Relaxed structures: TaWTe4

One point defect at a time was put into TaWTe4: Te vacancy (next to 3 W); W interstitial. The perfect cell has 24 atoms. Its lattice was held, and the atoms relaxed.

A neutral W interstitial in TaWTe4 (P-6m2), 24-atom cell, relaxed in rev-vdW-DF2 (VASP):
{"group": "P-6m2", "cell": {"a": 7.208, "c": 13.965}, "sites": [["Ta", "1b", 0, 0, 0.5], ["Ta", "3k", 0.021, 0.5105, 0.5], ["Te", "2g", 0, 0, 0.1565], ["Te", "2h", "1/3", "2/3", 0.3585], ["Te", "6n", 0.0025, 0.5013, 0.1288], ["Te", "6n", 0.3368, 0.1684, 0.3706], ["W", "1c", "1/3", "2/3", 0], ["W", "1e", "2/3", "1/3", 0], ["W", "3j", 0.2612, 0.1306, 0]]}
